Computed properties of RbAlSiO4 (P63)

RbAlSiO4 was modelled from KAlSiO4 (P63) by replacing K by Rb.

Method
Structure relaxed by PBE in the program VASP. Also run on that structure: the hybrid HSE06@PBE (GPAW). Relaxed separately: the machine-learned potential SevenNet-l3i5.

Computing times, on virtual CPUs of a shared server
Method | k-points | One run
PBE (VASP) | 6×6×3 | not given
HSE06@PBE (GPAW) | 3×3×2 | 1.9 min on 4 CPUs
SevenNet-l3i5 | n/a | under 1 s on 1 CPU
One run is the wall time to compute the 14-atom cell from scratch, at fixed geometry with those k-points, plus any analysis of its bands, orbitals and charges, which differs between methods.

Structure
data_RbAlSiO4
_symmetry_space_group_name_H-M 'P63'
_symmetry_Int_Tables_number 173
_cell_length_a 5.338
_cell_length_b 5.338
_cell_length_c 8.896
_cell_angle_alpha 90
_cell_angle_beta 90
_cell_angle_gamma 120
loop_
_atom_site_label
_atom_site_fract_x
_atom_site_fract_y
_atom_site_fract_z
O1 0.0138 0.4163 0.4899
O2 0.3333 0.6667 0.2476
Al1 0.3333 0.6667 0.05
Si1 0.3333 0.6667 0.4315
Rb1 0 0 0.2419

Al has 4 O at 1.76 Å; Si has 4 O at 1.64 Å.

Properties
Property | Method and value
Band gap (eV) | PBE gives 4.53, HSE06@PBE gives 6.23
Formation energy (eV/atom) | PBE gives −2.793, SevenNet-l3i5 gives −2.789
Volume per atom (Å³) | PBE gives 15.68, SevenNet-l3i5 gives 15.67
Bulk modulus (GPa) | SevenNet-l3i5 gives 62
Harmonic-mean electron mass (m_e) | PBE gives 0.461

In PBE the gap is indirect; the valence edge is mainly O p; the conduction edge is mainly O s and Rb s.

Stability
At 0 K, SevenNet-l3i5 finds no imaginary vibration in a supercell of 56 atoms.